Relaxed structures: Ti3Co7

Hydrostatic pressure was applied to Ti3Co7. The atoms and the lattice relaxed at each pressure.

Ti3Co7 (C2/m), relaxed in r2SCAN (VASP):
{"group": "C2/m", "cell": {"a": 13.057, "b": 3.603, "c": 5.014, "beta": 103.81}, "sites": [["Co", "2c", 0, 0, 0.5], ["Co", "4i", 0.0987, 0.5, 0.3058], ["Co", "4i", 0.1008, 0.5, 0.8115], ["Co", "4i", 0.2026, 0, 0.1086], ["Ti", "2a", 0, 0, 0], ["Ti", "4i", 0.1883, 0, 0.6139]]}

Ti3Co7 (C2/m), at 2.5 GPa, relaxed in r2SCAN (VASP):
{"group": "C2/m", "cell": {"a": 13.009, "b": 3.589, "c": 4.997, "beta": 103.79}, "sites": [["Co", "2c", 0, 0, 0.5], ["Co", "4i", 0.0987, 0.5, 0.3059], ["Co", "4i", 0.1008, 0.5, 0.8115], ["Co", "4i", 0.2025, 0, 0.1087], ["Ti", "2a", 0, 0, 0], ["Ti", "4i", 0.1884, 0, 0.6139]]}

Ti3Co7 (C2/m), at 2.5 GPa, relaxed in PBEsol (VASP):
{"group": "C2/m", "cell": {"a": 12.927, "b": 3.558, "c": 4.973, "beta": 103.26}, "sites": [["Co", "2c", 0, 0, 0.5], ["Co", "4i", 0.0986, 0.5, 0.3042], ["Co", "4i", 0.1012, 0.5, 0.8097], ["Co", "4i", 0.2023, 0, 0.1056], ["Ti", "2a", 0, 0, 0], ["Ti", "4i", 0.1881, 0, 0.6111]]}

Ti3Co7 (C2/m), at 5 GPa, relaxed in r2SCAN (VASP):
{"group": "C2/m", "cell": {"a": 12.96, "b": 3.577, "c": 4.98, "beta": 103.73}, "sites": [["Co", "2c", 0, 0, 0.5], ["Co", "4i", 0.0988, 0.5, 0.3061], ["Co", "4i", 0.1007, 0.5, 0.8115], ["Co", "4i", 0.2025, 0, 0.1088], ["Ti", "2a", 0, 0, 0], ["Ti", "4i", 0.1885, 0, 0.6139]]}

Ti3Co7 (C2/m), at 5 GPa, relaxed in PBEsol (VASP):
{"group": "C2/m", "cell": {"a": 12.882, "b": 3.546, "c": 4.957, "beta": 103.26}, "sites": [["Co", "2c", 0, 0, 0.5], ["Co", "4i", 0.0987, 0.5, 0.3042], ["Co", "4i", 0.1011, 0.5, 0.8097], ["Co", "4i", 0.2023, 0, 0.1057], ["Ti", "2a", 0, 0, 0], ["Ti", "4i", 0.1882, 0, 0.611]]}

Ti3Co7 (C2/m), at 10 GPa, relaxed in r2SCAN (VASP):
{"group": "C2/m", "cell": {"a": 12.877, "b": 3.553, "c": 4.948, "beta": 103.77}, "sites": [["Co", "2c", 0, 0, 0.5], ["Co", "4i", 0.0988, 0.5, 0.3059], ["Co", "4i", 0.1008, 0.5, 0.8113], ["Co", "4i", 0.2024, 0, 0.1086], ["Ti", "2a", 0, 0, 0], ["Ti", "4i", 0.1887, 0, 0.6135]]}

Ti3Co7 (C2/m), at 10 GPa, relaxed in PBEsol (VASP):
{"group": "C2/m", "cell": {"a": 12.798, "b": 3.522, "c": 4.926, "beta": 103.26}, "sites": [["Co", "2c", 0, 0, 0.5], ["Co", "4i", 0.0987, 0.5, 0.3043], ["Co", "4i", 0.1011, 0.5, 0.8096], ["Co", "4i", 0.2022, 0, 0.1058], ["Ti", "2a", 0, 0, 0], ["Ti", "4i", 0.1884, 0, 0.6109]]}
